Relaxed structures: BaHfN2

In BaHfN2, one N atom in 16 (6-fold site) was replaced by Si, P or Ge. All runs used one cell of 32 atoms, in which the atoms and the lattice relaxed.

BaHfN2 (P4/nmm), relaxed in r2SCAN+D3(BJ):
{"group": "P4/nmm", "origin": 2, "cell": {"a": 4.122, "c": 8.348}, "sites": [["Ba", "2c", 0.25, 0.25, 0.3486], ["Hf", "2c", 0.25, 0.25, 0.9143], ["N", "2a", 0.25, 0.75, 0], ["N", "2c", 0.25, 0.25, 0.6779]]}

Si substituting for N (6-fold site) in BaHfN2 (P4/nmm), 1 in 16, spin-polarized, relaxed in r2SCAN:
{"group": "I4mm", "cell": {"a": 8.291, "c": 17.393}, "sites": [["Ba", "2a", 0, 0, 0.1521], ["Ba", "2a", 0, 0, 0.6703], ["Ba", "4b", 0, 0.5, 0.1764], ["Ba", "8c", 0.2361, 0.2361, 0.8233], ["Hf", "2a", 0, 0, 0.4698], ["Hf", "2a", 0, 0, 0.9591], ["Hf", "4b", 0, 0.5, 0.4595], ["Hf", "8c", 0.2493, 0.2493, 0.5434], ["N", "2a", 0, 0, 0.8443], ["N", "4b", 0, 0.5, 0.3457], ["N", "8c", 0.2453, 0.2453, 0.657], ["N", "8d", 0, 0.2492, 0.0011], ["N", "8d", 0, 0.2497, 0.5045], ["Si", "2a", 0, 0, 0.3238]]}

Si substituting for N (6-fold site) in BaHfN2 (P4/nmm), 1 in 16, spin-polarized, relaxed in PBEsol:
{"group": "I4mm", "cell": {"a": 8.236, "c": 17.17}, "sites": [["Ba", "2a", 0, 0, 0.1515], ["Ba", "2a", 0, 0, 0.671], ["Ba", "4b", 0, 0.5, 0.1772], ["Ba", "8c", 0.2367, 0.2367, 0.8233], ["Hf", "2a", 0, 0, 0.4698], ["Hf", "2a", 0, 0, 0.9585], ["Hf", "4b", 0, 0.5, 0.4594], ["Hf", "8c", 0.2494, 0.2494, 0.5435], ["N", "2a", 0, 0, 0.8419], ["N", "4b", 0, 0.5, 0.3441], ["N", "8c", 0.2456, 0.2456, 0.6586], ["N", "8d", 0, 0.249, 0.0008], ["N", "8d", 0, 0.2502, 0.5046], ["Si", "2a", 0, 0, 0.3227]]}

Si substituting for N (6-fold site) in BaHfN2 (P4/nmm), 1 in 16, spin-polarized, relaxed in r2SCAN+D3(BJ):
{"group": "I4mm", "cell": {"a": 8.271, "c": 17.27}, "sites": [["Ba", "2a", 0, 0, 0.1516], ["Ba", "2a", 0, 0, 0.671], ["Ba", "4b", 0, 0.5, 0.1769], ["Ba", "8c", 0.2364, 0.2364, 0.8232], ["Hf", "2a", 0, 0, 0.4698], ["Hf", "2a", 0, 0, 0.9587], ["Hf", "4b", 0, 0.5, 0.4593], ["Hf", "8c", 0.2493, 0.2493, 0.5435], ["N", "2a", 0, 0, 0.8432], ["N", "4b", 0, 0.5, 0.3448], ["N", "8c", 0.2455, 0.2455, 0.6578], ["N", "8d", 0, 0.2492, 0.001], ["N", "8d", 0, 0.2499, 0.5045], ["Si", "2a", 0, 0, 0.3234]]}

P substituting for N (6-fold site) in BaHfN2 (P4/nmm), 1 in 16, relaxed in r2SCAN:
{"group": "I4mm", "cell": {"a": 8.294, "c": 17.248}, "sites": [["Ba", "2a", 0, 0, 0.1558], ["Ba", "2a", 0, 0, 0.6708], ["Ba", "4b", 0, 0.5, 0.1758], ["Ba", "8c", 0.2383, 0.2383, 0.8231], ["Hf", "2a", 0, 0, 0.4666], ["Hf", "2a", 0, 0, 0.9588], ["Hf", "4b", 0, 0.5, 0.4592], ["Hf", "8c", 0.2493, 0.2493, 0.5433], ["N", "2a", 0, 0, 0.8442], ["N", "4b", 0, 0.5, 0.3446], ["N", "8c", 0.246, 0.246, 0.658], ["N", "8d", 0, 0.249, 0.5036], ["N", "8d", 0, 0.2497, 0.0016], ["P", "2a", 0, 0, 0.3261]]}

P substituting for N (6-fold site) in BaHfN2 (P4/nmm), 1 in 16, relaxed in PBEsol:
{"group": "I4mm", "cell": {"a": 8.242, "c": 17.033}, "sites": [["Ba", "2a", 0, 0, 0.155], ["Ba", "2a", 0, 0, 0.6714], ["Ba", "4b", 0, 0.5, 0.1761], ["Ba", "8c", 0.2387, 0.2387, 0.823], ["Hf", "2a", 0, 0, 0.4668], ["Hf", "2a", 0, 0, 0.9584], ["Hf", "4b", 0, 0.5, 0.4591], ["Hf", "8c", 0.2494, 0.2494, 0.5434], ["N", "2a", 0, 0, 0.8424], ["N", "4b", 0, 0.5, 0.343], ["N", "8c", 0.2462, 0.2462, 0.6595], ["N", "8d", 0, 0.2494, 0.5037], ["N", "8d", 0, 0.2496, 0.0016], ["P", "2a", 0, 0, 0.3251]]}

P substituting for N (6-fold site) in BaHfN2 (P4/nmm), 1 in 16, relaxed in r2SCAN+D3(BJ):
{"group": "I4mm", "cell": {"a": 8.274, "c": 17.133}, "sites": [["Ba", "2a", 0, 0, 0.1553], ["Ba", "2a", 0, 0, 0.6715], ["Ba", "4b", 0, 0.5, 0.1761], ["Ba", "8c", 0.2385, 0.2385, 0.8231], ["Hf", "2a", 0, 0, 0.4666], ["Hf", "2a", 0, 0, 0.9585], ["Hf", "4b", 0, 0.5, 0.459], ["Hf", "8c", 0.2493, 0.2493, 0.5434], ["N", "2a", 0, 0, 0.8433], ["N", "4b", 0, 0.5, 0.3438], ["N", "8c", 0.2462, 0.2462, 0.6587], ["N", "8d", 0, 0.2492, 0.5036], ["N", "8d", 0, 0.2496, 0.0015], ["P", "2a", 0, 0, 0.3257]]}

Ge substituting for N (6-fold site) in BaHfN2 (P4/nmm), 1 in 16, spin-polarized, relaxed in r2SCAN:
{"group": "I4mm", "cell": {"a": 8.291, "c": 17.414}, "sites": [["Ba", "2a", 0, 0, 0.1518], ["Ba", "2a", 0, 0, 0.6703], ["Ba", "4b", 0, 0.5, 0.1764], ["Ba", "8c", 0.2358, 0.2358, 0.8232], ["Ge", "2a", 0, 0, 0.323], ["Hf", "2a", 0, 0, 0.4701], ["Hf", "2a", 0, 0, 0.9592], ["Hf", "4b", 0, 0.5, 0.4596], ["Hf", "8c", 0.2493, 0.2493, 0.5434], ["N", "2a", 0, 0, 0.8445], ["N", "4b", 0, 0.5, 0.3459], ["N", "8c", 0.2452, 0.2452, 0.657], ["N", "8d", 0, 0.2492, 0.0012], ["N", "8d", 0, 0.2497, 0.5046]]}

Ge substituting for N (6-fold site) in BaHfN2 (P4/nmm), 1 in 16, spin-polarized, relaxed in PBEsol:
{"group": "I4mm", "cell": {"a": 8.236, "c": 17.19}, "sites": [["Ba", "2a", 0, 0, 0.1511], ["Ba", "2a", 0, 0, 0.6709], ["Ba", "4b", 0, 0.5, 0.1772], ["Ba", "8c", 0.2362, 0.2362, 0.8232], ["Ge", "2a", 0, 0, 0.322], ["Hf", "2a", 0, 0, 0.4702], ["Hf", "2a", 0, 0, 0.9586], ["Hf", "4b", 0, 0.5, 0.4595], ["Hf", "8c", 0.2494, 0.2494, 0.5435], ["N", "2a", 0, 0, 0.8421], ["N", "4b", 0, 0.5, 0.3442], ["N", "8c", 0.2454, 0.2454, 0.6585], ["N", "8d", 0, 0.249, 0.0009], ["N", "8d", 0, 0.2501, 0.5047]]}

Ge substituting for N (6-fold site) in BaHfN2 (P4/nmm), 1 in 16, spin-polarized, relaxed in r2SCAN+D3(BJ):
{"group": "I4mm", "cell": {"a": 8.271, "c": 17.29}, "sites": [["Ba", "2a", 0, 0, 0.1513], ["Ba", "2a", 0, 0, 0.6709], ["Ba", "4b", 0, 0.5, 0.1769], ["Ba", "8c", 0.236, 0.236, 0.8231], ["Ge", "2a", 0, 0, 0.3226], ["Hf", "2a", 0, 0, 0.4701], ["Hf", "2a", 0, 0, 0.9588], ["Hf", "4b", 0, 0.5, 0.4594], ["Hf", "8c", 0.2493, 0.2493, 0.5436], ["N", "2a", 0, 0, 0.8434], ["N", "4b", 0, 0.5, 0.345], ["N", "8c", 0.2454, 0.2454, 0.6578], ["N", "8d", 0, 0.2492, 0.001], ["N", "8d", 0, 0.2498, 0.5047]]}
